Relaxed structures from a DFT study of Ta on Y's site in YOF (R-3m)

They can include metastable forms and reference structures, such as a clean host or a free molecule. Learned potentials proposed many of the starting structures, and made any amorphous part.

A periodic cell (F44O44TaY43, charge -4), relaxed in r2SCAN:
132
Lattice="-1.8981 -1.0959 12.5995 -11.3886 2.1917 -6.2998 3.7962 -10.9587 -6.2998" pbc="T T T"
O -7.362 -8.886 -10.585
O -5.82 -7.817 -8.566
O -7.587 -4.332 -8.57
Ta -7.806 -8.616 -8.449
Y -3.833 -8.782 -8.016
Y -5.775 -5.534 -8.046
F -3.86 -6.573 -7.054
F -1.92 -9.89 -7.012
F -7.564 -6.55 -6.98
F -9.482 -3.24 -6.972
F -7.591 -8.761 -5.779
F -9.345 1.026 -5.745
F -3.684 -8.668 -5.621
F -0.084 -8.711 -5.636
F -1.924 -5.474 -5.645
F -9.512 -5.428 -5.621
F -5.675 -5.435 -5.629
F -7.599 -2.176 -5.606
Y -1.902 -9.836 -4.558
Y -3.769 -6.535 -4.56
Y -9.479 -3.284 -4.554
Y -5.709 -3.295 -4.577
Y -7.597 0.02 -4.605
Y -5.811 -9.784 -4.545
Y -7.605 -6.71 -4.536
Y -0.006 -6.581 -4.54
Y 2.033 -9.918 -4.394
O -5.59 -7.597 -4.081
O -1.888 -7.637 -3.967
O 1.855 -7.623 -3.999
O -7.599 -4.359 -4.018
O -3.79 -4.34 -4.01
O -9.496 -1.083 -4.009
O -5.679 -1.09 -4.038
O -7.573 0.003 -2.355
O -5.592 -9.906 -2.254
O -1.906 -9.836 -2.288
O -3.809 -6.545 -2.288
O -0.011 -6.535 -2.262
O -5.692 -3.266 -2.305
O -1.902 -3.279 -2.287
O -9.502 -3.246 -2.284
O -3.809 0.021 -2.298
O -11.317 0.219 -2.277
O -7.601 -6.444 -2.246
O 1.808 -9.794 -1.884
Y -9.411 -7.714 -1.803
Y -5.8 -7.715 -1.822
Y -5.693 -1.08 -1.763
Y -1.921 -7.648 -1.72
Y 1.917 -7.641 -1.713
Y -3.807 -4.38 -1.737
Y 0.007 -4.353 -1.74
Y -7.605 -4.338 -1.744
Y -1.922 -1.082 -1.729
Y -9.491 -1.014 -1.731
F -3.782 -8.749 -0.668
F -1.912 -5.456 -0.673
F -9.51 -5.421 -0.676
F -5.681 -5.426 -0.669
F -3.826 -2.191 -0.689
F -0.009 -2.2 -0.679
F -7.572 -2.139 -0.707
F -7.589 -8.751 -0.615
F -0.127 -8.676 -0.619
F -9.233 0.97 -0.549
F -0.049 -10.936 0.673
F -9.478 -7.618 0.651
F -5.679 -7.636 0.674
F -1.966 -7.609 0.732
F -7.591 -4.356 0.675
F -3.771 -4.36 0.7
F -0.01 -4.4 0.677
F -9.5 -1.204 0.678
F -5.678 -1.089 0.676
F -1.931 -1.123 0.666
Y -7.585 -8.714 1.738
Y -3.816 -8.749 1.749
Y -0.048 -8.73 1.73
Y -5.692 -5.45 1.728
Y -11.386 -2.223 1.727
Y -7.598 -2.168 1.718
Y -0.008 -2.201 1.706
Y -9.509 -5.53 1.755
Y -1.908 -5.458 1.763
Y -3.764 -2.13 1.768
O 1.77 -9.78 2.232
O -11.386 -0.11 2.21
O -5.695 -9.838 2.304
O -1.924 -9.847 2.3
O -3.814 -6.551 2.314
O -7.558 -6.53 2.3
O -0.008 -6.541 2.302
O -9.483 -3.313 2.289
O -5.682 -3.275 2.271
O -1.886 -3.301 2.311
O -7.592 0.011 2.256
O -3.834 0.032 2.301
O -3.796 -8.749 4.035
O -0.023 -8.736 4.019
O -5.715 -5.47 4.015
O -1.912 -5.455 4.022
O -11.391 -2.184 3.995
O -7.573 -2.199 3.967
O -3.837 -2.217 4.022
Y -9.495 -3.254 4.544
Y -7.564 -0.002 4.536
Y -11.385 0.127 4.479
Y -1.876 -9.846 4.598
Y -3.812 -6.551 4.568
Y 0 -6.561 4.567
Y -5.711 -3.302 4.55
Y -1.876 -3.174 4.558
Y -3.794 -0.011 4.575
F -0.015 -4.304 5.543
F -0.021 -10.952 5.633
F -1.905 -7.629 5.62
F -7.608 -4.36 5.612
F -3.805 -4.374 5.612
F -9.389 -1.146 5.579
F -5.714 -1.105 5.624
F -1.922 -1.125 5.626
F -0.018 -6.547 6.961
F -5.697 -3.283 6.964
F -1.913 -3.313 6.968
F -7.593 0.027 6.994
Y -3.788 -4.335 8.032
Y -5.673 -1.079 8.031
Y -1.774 -1.005 8.059
O -1.925 -5.478 8.585
O -3.809 -2.177 8.578
O -1.995 -1.143 10.343

A periodic cell (F44O44TaY43, charge -4), relaxed in r2SCAN:
132
Lattice="-1.8981 -1.0959 12.5995 -11.3886 2.1917 -6.2998 3.7962 -10.9587 -6.2998" pbc="T T T"
O -7.339 -8.91 -10.602
O -5.815 -7.826 -8.571
O -7.583 -4.345 -8.588
Ta -7.783 -8.635 -8.472
Y -5.762 -5.537 -8.053
Y -3.825 -8.798 -8.024
F -3.852 -6.59 -7.069
F -1.915 -9.909 -7.026
F -7.538 -6.505 -6.953
F -9.47 -3.262 -6.982
F -7.599 -8.775 -5.821
F -9.333 0.996 -5.764
F -1.92 -5.488 -5.656
F -3.671 -8.68 -5.633
F -0.082 -8.729 -5.648
F -9.521 -5.446 -5.622
F -5.634 -5.438 -5.632
F -7.595 -2.189 -5.611
Y -1.893 -9.853 -4.566
Y -5.808 -9.8 -4.558
Y -3.76 -6.551 -4.567
Y -9.473 -3.303 -4.562
Y -5.699 -3.312 -4.585
Y -7.592 0.003 -4.615
Y -7.6 -6.726 -4.549
Y 0.003 -6.605 -4.545
Y 2.048 -9.939 -4.411
O -5.585 -7.614 -4.097
O -1.879 -7.655 -3.972
O 1.862 -7.652 -4.005
O -7.591 -4.38 -4.03
O -3.778 -4.355 -4.009
O -9.495 -1.1 -4.013
O -5.671 -1.104 -4.046
O -7.568 -0.013 -2.366
O -5.585 -9.923 -2.267
O -1.899 -9.857 -2.298
O -3.805 -6.565 -2.296
O 0 -6.56 -2.266
O -7.593 -6.462 -2.255
O -9.492 -3.264 -2.292
O -5.686 -3.284 -2.314
O -1.891 -3.297 -2.293
O -3.798 0.003 -2.306
O -11.321 0.211 -2.279
O 1.854 -9.837 -1.84
Y -9.403 -7.732 -1.813
Y -5.792 -7.733 -1.834
Y -7.597 -4.357 -1.753
Y -5.686 -1.096 -1.773
Y -1.912 -7.669 -1.728
Y 1.931 -7.669 -1.717
Y -3.799 -4.398 -1.744
Y 0.016 -4.376 -1.746
Y -1.911 -1.101 -1.739
Y -9.485 -1.033 -1.739
F -3.778 -8.767 -0.677
F -1.905 -5.476 -0.682
F -9.503 -5.442 -0.688
F -5.673 -5.443 -0.678
F -7.563 -2.152 -0.716
F -3.818 -2.208 -0.701
F -0.001 -2.22 -0.687
F -7.581 -8.772 -0.626
F -0.114 -8.702 -0.638
F -9.223 0.953 -0.558
F -9.466 -7.634 0.641
F -0.057 -10.938 0.674
F -5.674 -7.651 0.661
F -1.954 -7.631 0.722
F -7.588 -4.373 0.661
F -3.762 -4.375 0.691
F -0.002 -4.42 0.668
F -9.498 -1.223 0.665
F -5.664 -1.1 0.67
F -1.92 -1.142 0.657
Y -3.809 -8.767 1.739
Y -7.574 -8.723 1.727
Y -0.041 -8.75 1.722
Y -9.502 -5.546 1.747
Y -5.684 -5.463 1.716
Y -11.383 -2.242 1.72
Y -7.593 -2.184 1.705
Y -0.003 -2.222 1.695
Y -1.902 -5.478 1.754
Y -3.756 -2.144 1.757
O 1.777 -9.799 2.224
O -11.378 -0.128 2.2
O -7.588 -0.003 2.242
O -5.69 -9.853 2.295
O -1.924 -9.863 2.296
O -3.809 -6.569 2.302
O -0.003 -6.558 2.298
O -7.549 -6.541 2.29
O -9.476 -3.328 2.279
O -5.678 -3.29 2.256
O -1.879 -3.321 2.305
O -3.817 0.023 2.296
O -3.793 -8.766 4.027
O -0.015 -8.756 4.011
O -5.704 -5.481 4.006
O -1.906 -5.475 4.013
O -11.385 -2.198 3.987
O -7.565 -2.214 3.954
O -3.835 -2.233 4
Y -9.488 -3.27 4.533
Y -5.705 -3.314 4.538
Y -7.557 -0.019 4.524
Y -11.377 0.11 4.47
Y -1.871 -9.863 4.589
Y -3.804 -6.569 4.559
Y 0.007 -6.58 4.559
Y -1.88 -3.203 4.554
Y -3.779 -0.029 4.572
F -0.007 -4.324 5.527
F -0.01 -10.97 5.627
F -1.897 -7.646 5.612
F -7.607 -4.375 5.598
F -3.793 -4.381 5.599
F -9.378 -1.163 5.564
F -5.704 -1.124 5.614
F -1.982 -1.199 5.665
F -0.008 -6.568 6.956
F -1.894 -3.368 6.975
F -5.69 -3.306 6.954
F -7.587 0.011 6.984
Y -3.776 -4.357 8.027
Y -5.666 -1.095 8.022
Y -1.768 -1.024 8.047
O -1.917 -5.509 8.585
O -3.797 -2.194 8.565
O -1.986 -1.161 10.335

A periodic cell (F22O22TaY21, charge -4), relaxed in r2SCAN:
66
Lattice="7.5924 -6.5752 0 -7.5924 -2.1917 6.2998 -1.8981 -7.6711 -6.2998" pbc="T T T"
F 0.156 -8.815 -5.7
Y 1.897 -9.846 -4.582
Y -1.949 -9.889 -4.537
Y 3.866 -13.185 -4.449
O -1.715 -7.777 -4.359
O 0.004 -10.948 -3.993
O 3.721 -10.894 -4.032
O 1.947 -7.656 -4.003
Ta -2.289 -7.473 -2.359
O 1.921 -9.862 -2.331
O -1.731 -9.74 -2.276
O 0.008 -6.803 -2.282
O -0.02 -13.123 -2.248
O -5.78 -9.901 -2.233
O 5.717 -9.781 -2.213
O -3.949 -6.495 -1.912
Y -3.719 -10.738 -1.767
Y -0.155 -4.602 -1.764
Y 0.016 -10.898 -1.711
Y 3.851 -10.941 -1.732
Y -5.703 -7.716 -1.724
Y 1.88 -7.717 -1.707
Y 5.699 -7.633 -1.688
F -5.601 -12.05 -0.725
F -1.918 -11.954 -0.73
F -7.617 -8.764 -0.659
F 3.764 -8.78 -0.655
F 1.81 -5.53 -0.708
F 1.798 -11.934 -0.572
F -3.808 -8.77 -0.559
F -0.01 -2.138 -0.628
F 0.283 -8.934 -0.496
F -1.903 -5.443 -0.531
F -1.854 -14.13 0.617
F 5.614 -7.705 0.644
F 3.675 -4.345 0.632
F -3.763 -10.946 0.7
F -5.699 -7.64 0.694
F -3.806 -4.359 0.739
F 0.007 -4.379 0.688
F -0.09 -11.013 0.815
F 1.952 -7.625 0.751
F -1.882 -7.692 0.905
Y -0.019 -8.769 1.747
Y -1.909 -12.146 1.831
Y -3.764 -8.768 1.762
Y -7.58 -8.73 1.768
Y 3.856 -8.692 1.82
Y -1.91 -5.522 1.769
Y -5.691 -5.443 1.77
Y 1.886 -5.446 1.759
O 1.889 -9.847 2.317
O -7.512 -6.559 2.324
O -3.831 -6.564 2.334
O 0.025 -6.563 2.319
O 3.693 -6.511 2.314
O -1.909 -3.368 2.3
O -1.914 -9.886 2.36
O -0.005 -8.743 4.031
O -1.887 -5.492 4.023
O -3.79 -8.74 4.062
O -5.713 -5.491 4.065
Y -3.8 -6.539 4.604
Y -0.008 -6.532 4.588
Y -5.731 -3.327 4.6
F -1.873 -7.652 5.641

A periodic cell (F22O22TaY21, charge -3, atomic moments summing to 0.8 μB), relaxed in r2SCAN:
66
Lattice="7.5924 -6.5752 0 -7.5924 -2.1917 6.2998 -1.8981 -7.6711 -6.2998" pbc="T T T"
F 0.035 -8.8 -5.663
Y 3.771 -13.173 -4.506
Y -1.893 -9.813 -4.497
Y 1.848 -9.838 -4.52
O -1.854 -7.458 -4.242
O 0.057 -11.057 -4.001
O 3.777 -10.927 -4.02
O 0.05 -13.209 -2.275
O 5.694 -9.822 -2.322
Ta -1.681 -8.121 -2.318
O -0.141 -6.509 -2.3
O -3.792 -6.439 -2.293
O 1.965 -9.863 -2.244
O -1.829 -10.057 -1.982
Y -3.825 -10.893 -1.757
Y -5.515 -7.712 -1.779
Y 1.755 -7.689 -1.776
Y 0.094 -11.008 -1.747
Y 3.844 -10.953 -1.71
Y 5.66 -7.658 -1.721
Y -0.059 -4.383 -1.709
F -5.69 -12.061 -0.676
F -1.854 -12.131 -0.653
F 1.912 -12.053 -0.652
F -7.59 -8.785 -0.66
F -0.082 -8.706 -0.651
F 3.805 -8.743 -0.658
F 1.855 -5.517 -0.722
F -0.034 -2.184 -0.673
F -3.951 -8.857 -0.531
F -1.905 -5.215 -0.548
F -1.903 -14.182 0.651
F -3.781 -11.003 0.696
F 0.01 -10.932 0.681
F 1.87 -7.701 0.658
F 5.686 -7.681 0.653
F -5.706 -7.605 0.7
F -3.878 -4.356 0.732
F 0.075 -4.396 0.713
F 3.779 -4.4 0.656
F -1.921 -7.654 0.82
Y -1.928 -12.06 1.71
Y -0.026 -8.751 1.73
Y -7.533 -8.745 1.71
Y -3.763 -8.735 1.741
Y -1.891 -5.51 1.735
Y 1.891 -5.503 1.745
Y 3.864 -8.759 1.768
Y -5.71 -5.452 1.757
O -1.903 -9.865 2.3
O -5.637 -9.823 2.27
O 1.859 -9.847 2.308
O 0.015 -6.58 2.32
O 3.75 -6.576 2.255
O -7.599 -6.536 2.296
O -3.83 -6.546 2.326
O -1.908 -3.385 2.268
O -3.815 -8.76 4.028
O -0.031 -8.758 4.023
O -5.713 -5.476 4.041
O -1.897 -5.507 4.033
O -3.881 -2.239 4.014
Y -3.8 -6.569 4.587
Y 0.022 -6.557 4.597
Y -5.737 -3.287 4.575
F -1.908 -7.676 5.631

A periodic cell (F22O22TaY21, charge -3, atomic moments summing to 0.7 μB), relaxed in r2SCAN:
66
Lattice="7.5924 -6.5752 0 -7.5924 -2.1917 6.2998 -1.8981 -7.6711 -6.2998" pbc="T T T"
F 0.144 -8.895 -5.736
Y -1.926 -9.9 -4.59
Y 1.901 -9.862 -4.574
Y 3.936 -13.23 -4.393
O -1.645 -7.81 -4.327
O 1.89 -14.187 -3.964
O 3.749 -10.969 -3.997
O -0.014 -10.938 -3.952
O 1.892 -7.64 -4.004
O -0.024 -13.131 -2.252
O -5.73 -9.865 -2.291
O 1.901 -9.852 -2.33
O 5.692 -9.799 -2.28
O -1.84 -9.651 -2.292
O -0.178 -6.733 -2.283
Ta -2.119 -7.563 -2.18
O 3.71 -6.599 -2.244
Y -3.779 -10.864 -1.763
Y 5.675 -7.573 -1.755
O -3.85 -6.528 -1.835
Y -0.008 -10.904 -1.707
Y 3.821 -10.928 -1.711
Y -5.698 -7.677 -1.711
Y 1.828 -7.696 -1.722
Y -0.06 -4.42 -1.732
F -5.585 -12.047 -0.756
F 1.772 -5.524 -0.767
F -1.923 -11.926 -0.734
F -7.58 -8.778 -0.66
F -3.8 -8.815 -0.66
F 3.757 -8.771 -0.682
F -0.024 -2.216 -0.68
F 1.797 -11.938 -0.634
F -1.851 -5.358 -0.619
F 0.236 -8.906 -0.515
F -1.854 -14.159 0.627
F -1.895 -7.661 0.63
F 3.649 -4.327 0.605
F -3.809 -10.969 0.726
F 5.652 -7.697 0.652
F -5.687 -7.63 0.672
F 1.987 -7.588 0.716
F -3.809 -4.357 0.705
F 0.052 -4.378 0.706
F -0.077 -11.027 0.769
Y -7.563 -8.726 1.716
Y -5.714 -5.427 1.744
Y -1.926 -12.109 1.776
Y -3.73 -8.717 1.763
Y -0.081 -8.73 1.763
Y 3.818 -8.715 1.756
Y -1.895 -5.568 1.751
Y 1.932 -5.447 1.763
O -1.922 -9.924 2.279
O 1.883 -9.828 2.275
O -7.558 -6.574 2.34
O -3.866 -6.521 2.272
O 0.075 -6.546 2.267
O -1.906 -3.326 2.289
O -5.693 -5.48 4.031
O -1.865 -5.399 4.022
O 0.058 -8.799 4.058
Y -3.726 -6.586 4.54
Y -0.058 -6.594 4.536
Y -5.682 -3.319 4.569
F -1.896 -7.645 5.703

A periodic cell (F22O22TaY21, charge -3, atomic moments summing to 0.7 μB), relaxed in r2SCAN:
66
Lattice="7.5924 -6.5752 0 -7.5924 -2.1917 6.2998 -1.8981 -7.6711 -6.2998" pbc="T T T"
F -0.059 -8.734 -5.571
Y 1.933 -9.832 -4.566
Y 3.834 -13.176 -4.478
Y -1.904 -9.826 -4.5
O 3.816 -10.968 -3.96
O 0.065 -10.929 -4
O -1.891 -7.681 -3.864
O 1.911 -7.686 -3.934
O 0.008 -13.132 -2.293
O -1.754 -9.88 -2.281
O 1.952 -9.848 -2.275
O 5.698 -9.767 -2.319
O 0.15 -6.449 -2.27
O -3.668 -6.475 -2.233
Y 5.675 -7.595 -1.788
Y 0.078 -10.969 -1.721
Y 3.844 -10.911 -1.709
Y -3.852 -10.731 -1.656
Ta -2.407 -7.997 -1.658
Y 1.899 -7.622 -1.721
Y -0.001 -4.364 -1.705
Y -5.529 -7.83 -1.642
F -5.751 -12.094 -0.674
F -1.857 -12.073 -0.666
F 1.951 -12.043 -0.688
F -7.656 -8.747 -0.696
F 3.836 -8.722 -0.676
F -0.011 -2.158 -0.681
F 0.108 -8.797 -0.636
F 1.967 -5.399 -0.624
F -1.871 -5.197 -0.579
F -5.29 -9.617 -0.141
F -1.879 -7.586 0.47
F -1.887 -14.277 0.745
F -3.716 -11.123 0.741
F 0.004 -10.989 0.674
F 1.951 -7.614 0.705
F 5.73 -7.631 0.682
F 3.865 -4.37 0.716
F -3.847 -4.321 0.726
F 0.091 -4.329 0.738
F -5.812 -7.52 0.791
Y -3.844 -8.764 1.482
Y -1.888 -12.042 1.738
Y -0.009 -8.731 1.687
Y 3.82 -8.728 1.727
Y -5.703 -5.447 1.749
Y -1.887 -5.432 1.75
Y -7.584 -8.768 1.848
Y 1.951 -5.445 1.777
O -1.908 -9.793 2.221
O 1.813 -9.841 2.249
O -3.772 -6.558 2.248
O 0.002 -6.556 2.269
O -7.627 -6.525 2.333
O 3.82 -6.532 2.312
O -1.879 -3.284 2.263
O -3.94 -2.275 3.84
O -3.786 -8.724 4.017
O -0.022 -8.731 3.988
O -5.684 -5.455 3.994
O -1.883 -5.465 4.014
Y -3.763 -6.552 4.539
Y 0.019 -6.522 4.566
Y -5.722 -3.255 4.57
F -1.873 -7.644 5.634

A periodic cell (F44O44TaY43, charge -3, atomic moments summing to 0.7 μB), relaxed in r2SCAN:
132
Lattice="-1.8981 -1.0959 12.5995 -11.3886 2.1917 -6.2998 3.7962 -10.9587 -6.2998" pbc="T T T"
O -7.608 -8.79 -10.19
O -5.56 -7.598 -8.585
O -7.598 -4.358 -8.612
Ta -8.128 -9.098 -7.962
Y -3.828 -8.767 -8.004
Y -5.71 -5.513 -8.019
F -1.888 -9.879 -6.965
F -9.468 -3.267 -6.971
F -3.755 -6.549 -6.917
F -7.588 -6.385 -6.9
F -7.557 -8.733 -5.794
F -0.002 -8.764 -5.599
F -3.76 -8.744 -5.575
F -5.637 -5.471 -5.565
F -1.866 -5.494 -5.568
F -9.538 -5.441 -5.573
F -7.578 -2.193 -5.605
F -9.515 1.109 -5.593
Y -5.688 -9.876 -4.599
Y -7.601 -6.589 -4.6
Y -5.678 -3.3 -4.555
Y -7.591 -0.005 -4.56
Y -1.872 -9.872 -4.515
Y 1.908 -9.928 -4.496
Y -3.777 -6.585 -4.543
Y 0.01 -6.587 -4.534
Y -9.491 -3.281 -4.548
O -5.71 -7.688 -4.015
O -1.877 -7.67 -3.972
O 1.893 -7.678 -3.998
O -7.586 -4.395 -4.016
O -3.771 -4.39 -3.984
O -9.476 -1.11 -4.005
O -5.678 -1.105 -4.009
O -5.689 -9.863 -2.297
O -1.916 -9.86 -2.271
O 2 -9.776 -2.257
O -7.59 -6.587 -2.296
O -3.797 -6.593 -2.274
O 0.008 -6.573 -2.259
O -9.466 -3.307 -2.283
O -5.688 -3.307 -2.286
O -1.879 -3.304 -2.269
O -11.261 0.005 -2.276
O -7.558 -0.021 -2.299
O -3.795 0.007 -2.287
Y -9.491 -7.705 -1.765
Y -5.7 -7.69 -1.73
Y -1.871 -7.71 -1.705
Y 1.922 -7.657 -1.706
Y -7.592 -4.409 -1.741
Y -3.773 -4.396 -1.727
Y 0.006 -4.387 -1.715
Y -9.456 -1.095 -1.716
Y -5.677 -1.095 -1.739
Y -1.869 -1.084 -1.735
F -7.586 -8.767 -0.691
F -3.809 -8.769 -0.659
F 0.024 -8.751 -0.686
F -9.505 -5.514 -0.685
F -5.695 -5.496 -0.686
F -1.897 -5.49 -0.665
F -7.565 -2.206 -0.685
F -3.79 -2.202 -0.711
F 0.015 -2.197 -0.679
F -9.372 1.02 -0.627
F -7.63 -4.409 0.644
F -9.497 -7.725 0.706
F -5.712 -7.686 0.702
F -1.897 -7.684 0.708
F -3.804 -4.395 0.681
F 0.015 -4.393 0.692
F -9.47 -1.143 0.707
F -5.686 -1.105 0.686
F -1.888 -1.097 0.671
F -0.105 -10.81 0.777
Y -9.504 -5.501 1.732
Y -5.719 -5.501 1.741
Y -11.373 -2.195 1.738
Y -7.591 -2.209 1.731
Y -3.775 -2.189 1.719
Y -7.626 -8.796 1.839
Y -3.814 -8.774 1.768
Y -0.007 -8.754 1.751
Y -1.903 -5.463 1.788
Y -0.038 -2.166 1.795
O -5.758 -3.337 2.234
O -5.689 -9.896 2.298
O -1.937 -9.856 2.334
O 1.916 -9.877 2.257
O -7.626 -6.567 2.281
O -3.809 -6.578 2.301
O -0.001 -6.551 2.318
O -9.483 -3.305 2.289
O -1.886 -3.317 2.277
O -11.383 0.025 2.253
O -7.588 -0.013 2.288
O -3.807 0.014 2.292
O -3.947 -2.294 3.843
O -3.809 -8.766 4.038
O 0 -8.771 4.007
O -5.712 -5.5 4.002
O -1.903 -5.5 4.032
O -11.378 -2.176 4.006
O -7.605 -2.201 4.001
Y -11.402 0.026 4.535
Y -1.908 -9.862 4.585
Y -3.794 -6.562 4.579
Y -0.018 -6.55 4.578
Y -9.485 -3.287 4.56
Y -5.705 -3.312 4.567
Y -1.96 -3.068 4.65
Y -7.572 -0.002 4.565
Y -3.628 -0.181 4.652
F -0.006 -10.957 5.618
F -1.891 -7.683 5.635
F -3.844 -4.46 5.629
F -7.618 -4.395 5.632
F 0.053 -4.394 5.61
F -9.495 -1.093 5.627
F -5.769 -1.11 5.613
F -3.409 -1.973 6.172
F -0.004 -6.576 6.993
F -5.723 -3.32 7.009
F -7.595 0.002 7
F -1.816 -3.467 7.063
Y -1.933 -1.123 7.765
Y -3.776 -4.363 8.032
Y -5.66 -1.107 8.019
O -1.884 -5.51 8.639
O -3.807 -2.209 8.668
O -1.888 -1.097 10.318

A periodic cell (F44O44TaY43, charge -1, atomic moments summing to 0.8 μB), relaxed in r2SCAN:
132
Lattice="-1.8981 -1.0959 12.5995 -11.3886 2.1917 -6.2998 3.7962 -10.9587 -6.2998" pbc="T T T"
O -7.497 -8.722 -10.333
O -5.483 -7.564 -8.649
O -7.598 -4.366 -8.612
Ta -8.185 -9.125 -8.491
Y -3.818 -8.771 -8.022
Y -5.701 -5.522 -8.021
F -1.885 -9.882 -6.979
F -9.469 -3.296 -6.968
F -3.736 -6.548 -6.921
F -7.582 -6.415 -6.91
F 0.002 -8.765 -5.624
F -3.756 -8.734 -5.586
F -9.524 -5.47 -5.578
F -5.64 -5.466 -5.577
F -1.857 -5.471 -5.584
F -7.597 -2.194 -5.597
F -9.492 1.083 -5.611
F -7.573 -8.763 -5.417
Y -1.919 -9.859 -4.569
Y 1.86 -9.895 -4.625
Y -5.704 -9.847 -4.587
Y -7.574 -6.599 -4.581
Y -5.68 -3.298 -4.556
Y -7.585 -0.017 -4.567
Y -3.765 -6.565 -4.544
Y 0.018 -6.586 -4.547
Y -9.485 -3.291 -4.54
O -5.646 -7.651 -3.983
O -1.868 -7.671 -3.984
O 1.9 -7.71 -3.996
O -7.583 -4.384 -4.004
O -3.771 -4.375 -3.984
O -9.515 -1.093 -3.993
O -5.671 -1.111 -4.012
O -5.683 -9.863 -2.285
O -1.898 -9.879 -2.287
O 1.924 -9.845 -2.265
O -7.579 -6.578 -2.283
O -3.766 -6.575 -2.262
O 0.027 -6.578 -2.27
O -9.475 -3.291 -2.275
O -5.681 -3.296 -2.282
O -1.878 -3.294 -2.28
O -11.35 -0.01 -2.257
O -7.559 -0.034 -2.315
O -3.781 -0.007 -2.294
Y -9.473 -7.665 -1.716
Y -5.679 -7.674 -1.73
Y -1.87 -7.689 -1.723
Y 1.945 -7.651 -1.7
Y -7.581 -4.394 -1.734
Y -3.778 -4.386 -1.716
Y 0.013 -4.396 -1.727
Y -9.435 -1.09 -1.705
Y -5.671 -1.102 -1.734
Y -1.893 -1.105 -1.746
F -7.568 -8.764 -0.68
F -3.781 -8.776 -0.679
F 0.028 -8.799 -0.696
F -9.487 -5.482 -0.684
F -5.684 -5.481 -0.684
F -1.881 -5.49 -0.672
F -7.577 -2.188 -0.686
F -3.78 -2.199 -0.675
F 0.007 -2.207 -0.682
F -9.334 1.011 -0.621
F -1.886 -1.1 0.64
F 0.002 -10.969 0.692
F -9.494 -7.685 0.684
F -5.666 -7.666 0.69
F -1.877 -7.693 0.686
F -7.588 -4.369 0.67
F -3.793 -4.391 0.69
F 0.014 -4.402 0.68
F -9.493 -1.139 0.707
F -5.687 -1.112 0.686
Y -3.784 -8.787 1.743
Y 0.009 -8.775 1.745
Y -9.487 -5.487 1.732
Y -5.689 -5.473 1.742
Y -1.899 -5.519 1.739
Y -11.38 -2.197 1.739
Y -7.584 -2.199 1.736
Y -0.036 -2.227 1.677
Y -7.511 -8.733 1.773
Y -3.759 -2.18 1.766
O -5.642 -9.908 2.262
O -1.887 -9.875 2.297
O 1.882 -9.851 2.324
O -3.793 -6.591 2.296
O 0.002 -6.579 2.312
O -7.596 -6.529 2.262
O -1.894 -3.366 2.265
O -9.487 -3.292 2.294
O -5.686 -3.291 2.292
O -11.377 -0.034 2.323
O -7.593 -0.007 2.287
O -3.848 0.023 2.267
O -3.781 -8.774 4.016
O -0.003 -8.766 4.026
O -5.691 -5.488 4.015
O -1.906 -5.491 4.017
O -3.867 -2.251 4.039
O -11.38 -2.204 4.027
O -7.596 -2.195 4.008
Y -1.946 -3.288 4.543
Y -3.802 -0.065 4.541
Y -1.902 -9.866 4.565
Y -3.803 -6.591 4.574
Y -0.001 -6.568 4.575
Y -9.482 -3.294 4.566
Y -5.731 -3.321 4.578
Y -11.366 0.002 4.584
Y -7.589 -0.004 4.562
F -0.004 -10.964 5.612
F -1.892 -7.674 5.627
F -7.608 -4.383 5.634
F -3.795 -4.401 5.627
F -0.004 -4.374 5.605
F -9.481 -1.102 5.617
F -5.69 -1.11 5.615
F -1.857 -1.081 5.764
F 0.003 -6.583 6.992
F -5.679 -3.302 6.99
F -1.894 -3.3 6.99
F -7.564 -0.02 6.972
Y -3.776 -4.389 8.042
Y -5.682 -1.106 8.029
Y -1.859 -1.084 8.078
O -1.88 -5.488 8.609
O -3.781 -2.199 8.599
O -1.886 -1.099 10.342

A periodic cell (F22O22TaY21, charge +2), relaxed in HSE06:
66
Lattice="7.5924 -6.5752 0 -7.5924 -2.1917 6.2998 -1.8981 -7.6711 -6.2998" pbc="T T T"
F -0.042 -8.774 -5.582
Y 3.762 -13.137 -4.638
Y -1.892 -9.88 -4.61
Y 1.878 -9.873 -4.524
O 3.787 -11.054 -3.952
O 1.828 -7.635 -3.952
O 1.967 -14.187 -3.93
O -0.053 -10.93 -3.907
O -1.915 -7.648 -3.942
O 5.695 -9.79 -2.354
O -0.014 -13.181 -2.279
O -5.734 -9.878 -2.323
O 1.952 -9.87 -2.304
O -1.887 -9.544 -2.189
O -0.265 -6.751 -2.18
O -3.532 -6.73 -2.165
Ta -1.902 -7.67 -1.935
Y 5.698 -7.629 -1.787
Y -3.873 -10.975 -1.691
Y 0.08 -10.978 -1.686
Y 3.853 -10.909 -1.711
Y -5.721 -7.728 -1.702
Y 1.934 -7.714 -1.694
Y -0.021 -4.331 -1.713
F 1.994 -12.09 -0.79
F -1.919 -11.93 -0.782
F 1.794 -5.527 -0.797
F -5.71 -12.032 -0.676
F -7.578 -8.788 -0.665
F 3.81 -8.775 -0.687
F -1.876 -5.266 -0.657
F -0.009 -2.207 -0.69
F -3.956 -8.885 -0.634
F 0.192 -8.891 -0.612
F -1.889 -7.655 0.155
F -1.893 -14.217 0.65
F 0.029 -11.115 0.707
F 5.721 -7.659 0.691
F -5.743 -7.638 0.704
F 1.989 -7.602 0.742
F -3.805 -4.351 0.745
F 3.71 -4.385 0.683
F 0.062 -4.343 0.727
F -3.827 -11.041 0.782
Y -1.896 -12.057 1.737
Y -7.582 -8.754 1.675
Y -3.834 -8.79 1.729
Y 0.033 -8.771 1.715
Y -1.901 -5.436 1.734
Y 3.805 -8.752 1.758
Y -5.68 -5.495 1.758
Y 1.886 -5.475 1.78
O -1.887 -9.795 2.213
O -3.747 -6.617 2.247
O -0.053 -6.588 2.249
O 1.884 -9.861 2.279
O -7.598 -6.666 2.377
O -1.83 -3.25 2.362
O -3.802 -8.787 3.999
O -0.002 -8.748 4.003
O -5.687 -5.478 3.986
O -1.932 -5.472 4.006
Y -3.811 -6.59 4.531
Y -0.034 -6.566 4.528
Y -5.714 -3.291 4.536
F -1.927 -7.652 5.634
